Relaxed structures: CuGaSe2

Hydrostatic pressure was applied to CuGaSe2. The atoms and the lattice relaxed at each pressure.

CuGaSe2 (I-42d), at 1 GPa, relaxed in PBE:
{"group": "I-42d", "cell": {"a": 5.641, "c": 11.2}, "sites": [["Cu", "4a", 0, 0, 0], ["Ga", "4b", 0, 0, 0.5], ["Se", "8d", 0.2436, 0.75, 0.125]]}

CuGaSe2 (I-42d), at 2 GPa, relaxed in PBE:
{"group": "I-42d", "cell": {"a": 5.614, "c": 11.145}, "sites": [["Cu", "4a", 0, 0, 0], ["Ga", "4b", 0, 0, 0.5], ["Se", "8d", 0.2433, 0.75, 0.125]]}

CuGaSe2 (I-42d), at 3 GPa, relaxed in PBE:
{"group": "I-42d", "cell": {"a": 5.588, "c": 11.093}, "sites": [["Cu", "4a", 0, 0, 0], ["Ga", "4b", 0, 0, 0.5], ["Se", "8d", 0.2431, 0.75, 0.125]]}

CuGaSe2 (I-42d), at 4 GPa, relaxed in PBE:
{"group": "I-42d", "cell": {"a": 5.564, "c": 11.044}, "sites": [["Cu", "4a", 0, 0, 0], ["Ga", "4b", 0, 0, 0.5], ["Se", "8d", 0.2429, 0.75, 0.125]]}
